Relaxed structures: GaAlO3

One point defect at a time was put into GaAlO3: O vacancy; Ga-on-Al antisite. The perfect cell has 40 atoms. Its lattice was held, and the atoms relaxed.

A neutral O vacancy in GaAlO3 (R3c), 40-atom cell, relaxed in PBEsol (VASP):
39
Lattice="4.8902 2.8234 -4.4007 0 5.6468 4.4007 4.8902 -2.8234 4.4007" pbc="T T T"
Al 4.957 2.843 -2.429
O 5.713 1.558 -1.161
O 3.412 2.713 -1.145
O 5.59 4.144 -1.13
Al 2.435 1.4 -0.152
Al 7.327 1.427 -0.237
Al 4.881 5.62 -0.238
Ga 4.889 2.808 0.313
O 1.608 0.151 1.001
O 3.941 1.33 1.041
O 1.756 2.775 1.019
O 6.382 5.546 1.041
O 6.508 0.163 1.055
O 8.818 1.316 1.064
O 6.663 2.731 1.051
O 4.059 4.366 1.083
O 4.229 6.956 1.057
Al 2.383 4.267 1.892
Al 4.855 0.007 1.958
Al 7.325 4.212 1.973
Ga 7.342 1.374 2.528
Ga 4.87 5.642 2.534
Ga 2.635 1.719 2.871
O 5.7 -1.25 3.242
O 5.559 1.339 3.249
O 0.966 4.121 3.232
O 5.821 4.141 3.249
O 3.408 -0.076 3.26
O 8.135 2.973 3.264
O 3.106 5.481 3.251
O 7.996 5.551 3.264
Al 4.933 2.808 4.212
Ga 4.879 -0.025 4.72
Ga 7.356 4.263 4.741
Ga 2.404 4.258 4.754
O 4.185 4.121 5.43
O 4.083 1.569 5.468
O 6.367 2.783 5.454
Ga 4.878 2.824 6.972

A neutral Ga-on-Al antisite in GaAlO3 (R3c), 40-atom cell, relaxed in PBEsol (VASP):
{"group": "R3", "cell": {"a": 9.78, "c": 13.202}, "sites": [["Al", "3a", 0, 0, 0.3501], ["Al", "9b", 0.0001, 0.5002, 0.8507], ["Al", "9b", 0.0003, 0.5005, 0.3506], ["Ga", "3a", 0, 0, 0.141], ["Ga", "3a", 0, 0, 0.6417], ["Ga", "3a", 0, 0, 0.8542], ["Ga", "9b", 0.0017, 0.501, 0.141], ["Ga", "9b", 0.1672, 0.3357, 0.9752], ["O", "9b", 0.0071, 0.1584, 0.7504], ["O", "9b", 0.0085, 0.3523, 0.252], ["O", "9b", 0.0092, 0.6566, 0.7533], ["O", "9b", 0.0097, 0.8246, 0.5858], ["O", "9b", 0.0102, 0.1859, 0.0857], ["O", "9b", 0.0102, 0.8537, 0.2529], ["O", "9b", 0.1699, 0.686, 0.5874], ["O", "9b", 0.1766, 0.0202, 0.4192]]}
